Crystal record: K2N2Cl (C2/m)

The starting structure is a calculated one from the Alexandria database (agm005850471).

Method
Structure relaxed by r2SCAN in the program VASP. Relaxed separately: PBEsol (VASP) and the machine-learned potential PET-OMAD-S.

Computing times, on virtual CPUs of a shared Intel Xeon server
Method | k-points | One run
r2SCAN (VASP) | 11×11×5 | not given
r2SCAN (GPAW) | 11×11×5 | 6.7 min on 8 CPUs
PBEsol (VASP) | 11×11×5 | not given
v2-sregTM (VASP) | 11×11×5 | not given
SCAN (VASP) | 11×11×5 | not given
PET-OMAD-S | n/a | under 1 s on 1 CPU
One run is the wall time to compute the 5-atom cell from scratch, at fixed geometry with those k-points, plus any analysis of its bands, orbitals and charges, which differs between methods.

The density of states is a broadened average over interpolated bands, and can be 20% or more from the value at the Fermi level itself. The k-mesh alone can make changes of about 3% in the density of states, so its trend here is hardly resolved.

Structure
The crystal is monoclinic (C2/m). Its primitive cell in JSON:
{"lattice_angstrom": [[3.7444, -2.1141, -0.0091], [3.7444, 2.1141, -0.0091], [-3.0783, 0.0, 7.4004]], "species": ["N", "N", "Cl", "K", "K"], "fractional": [[0.4512, 0.4512, 0.5424], [0.5488, 0.5488, 0.4576], [0.0, 0.0, 0.0], [0.2283, 0.2283, 0.7455], [0.7717, 0.7717, 0.2545]]}

Properties
Method | Formation energy (eV/atom) | Volume per atom (Å³) | Bulk modulus (GPa) | Density of states at E_F (states/eV per atom)
r2SCAN | −0.996 | 23.41 | n/a | 0.53
PBEsol | −0.891 | 23.03 | n/a | 0.53
PET-OMAD-S | −0.902 | 23.30 | 18 | n/a

It has no band gap in r2SCAN, and the states at the Fermi level are mainly N p. Local-orbital LDA in the program SIESTA disagrees on the volume per atom, giving 20.99 Å³. The hybrid HSE06 in the program VASP has no result, as it failed a test of convergence.

Stability
At 0 K, PET-OMAD-S finds no imaginary vibration in a supercell of 20 atoms.